Relaxed structures: Ti2CuAl2

Biaxial strain was applied to Ti2CuAl2 in the (001) plane. Positive strain is tensile. The atoms and the rest of the lattice relaxed, so that the only stress is the imposed one.

Ti2CuAl2 (I4mm), -2% biaxial strain in the (001) plane, relaxed in r2SCAN (VASP):
{"group": "I4mm", "cell": {"a": 2.791, "c": 18.929}, "sites": [["Al", "2a", 0, 0, 0.2107], ["Al", "2a", 0, 0, 0.9974], ["Cu", "2a", 0, 0, 0.7942], ["Ti", "2a", 0, 0, 0.3922], ["Ti", "2a", 0, 0, 0.6055]]}

Ti2CuAl2 (I4mm), -2% biaxial strain in the (001) plane, relaxed in PBEsol (VASP):
{"group": "I4mm", "cell": {"a": 2.773, "c": 18.888}, "sites": [["Al", "2a", 0, 0, 0.2102], ["Al", "2a", 0, 0, 0.9974], ["Cu", "2a", 0, 0, 0.795], ["Ti", "2a", 0, 0, 0.3923], ["Ti", "2a", 0, 0, 0.6051]]}

Ti2CuAl2 (I4mm), -1% biaxial strain in the (001) plane, relaxed in r2SCAN (VASP):
{"group": "I4mm", "cell": {"a": 2.819, "c": 18.693}, "sites": [["Al", "2a", 0, 0, 0.2112], ["Al", "2a", 0, 0, 0.9973], ["Cu", "2a", 0, 0, 0.794], ["Ti", "2a", 0, 0, 0.3921], ["Ti", "2a", 0, 0, 0.6055]]}

Ti2CuAl2 (I4mm), -1% biaxial strain in the (001) plane, relaxed in PBEsol (VASP):
{"group": "I4mm", "cell": {"a": 2.801, "c": 18.653}, "sites": [["Al", "2a", 0, 0, 0.2105], ["Al", "2a", 0, 0, 0.9973], ["Cu", "2a", 0, 0, 0.7948], ["Ti", "2a", 0, 0, 0.3922], ["Ti", "2a", 0, 0, 0.6051]]}

Ti2CuAl2 (I4mm), +1% biaxial strain in the (001) plane, relaxed in r2SCAN (VASP):
{"group": "I4mm", "cell": {"a": 2.876, "c": 18.282}, "sites": [["Al", "2a", 0, 0, 0.212], ["Al", "2a", 0, 0, 0.9971], ["Cu", "2a", 0, 0, 0.7937], ["Ti", "2a", 0, 0, 0.3921], ["Ti", "2a", 0, 0, 0.6051]]}

Ti2CuAl2 (I4mm), +1% biaxial strain in the (001) plane, relaxed in PBEsol (VASP):
{"group": "I4mm", "cell": {"a": 2.858, "c": 18.213}, "sites": [["Al", "2a", 0, 0, 0.2113], ["Al", "2a", 0, 0, 0.9971], ["Cu", "2a", 0, 0, 0.7946], ["Ti", "2a", 0, 0, 0.3922], ["Ti", "2a", 0, 0, 0.6048]]}

Ti2CuAl2 (I4mm), +2% biaxial strain in the (001) plane, relaxed in r2SCAN (VASP):
{"group": "I4mm", "cell": {"a": 2.904, "c": 18.096}, "sites": [["Al", "2a", 0, 0, 0.2123], ["Al", "2a", 0, 0, 0.9971], ["Cu", "2a", 0, 0, 0.7936], ["Ti", "2a", 0, 0, 0.3921], ["Ti", "2a", 0, 0, 0.6049]]}

Ti2CuAl2 (I4mm), +2% biaxial strain in the (001) plane, relaxed in PBEsol (VASP):
{"group": "I4mm", "cell": {"a": 2.886, "c": 18.021}, "sites": [["Al", "2a", 0, 0, 0.2117], ["Al", "2a", 0, 0, 0.997], ["Cu", "2a", 0, 0, 0.7945], ["Ti", "2a", 0, 0, 0.3922], ["Ti", "2a", 0, 0, 0.6047]]}

Ti2CuAl2 (I4mm), +2% biaxial strain in the (001) plane, other dimensions held, relaxed in r2SCAN (VASP):
{"group": "I4mm", "cell": {"a": 2.904, "c": 18.477}, "sites": [["Al", "2a", 0, 0, 0.2121], ["Al", "2a", 0, 0, 0.997], ["Cu", "2a", 0, 0, 0.7938], ["Ti", "2a", 0, 0, 0.3919], ["Ti", "2a", 0, 0, 0.6052]]}

Ti2CuAl2 (I4mm), +2% biaxial strain in the (001) plane, other dimensions held, relaxed in PBEsol (VASP):
{"group": "I4mm", "cell": {"a": 2.886, "c": 18.42}, "sites": [["Al", "2a", 0, 0, 0.2115], ["Al", "2a", 0, 0, 0.997], ["Cu", "2a", 0, 0, 0.7947], ["Ti", "2a", 0, 0, 0.392], ["Ti", "2a", 0, 0, 0.6049]]}
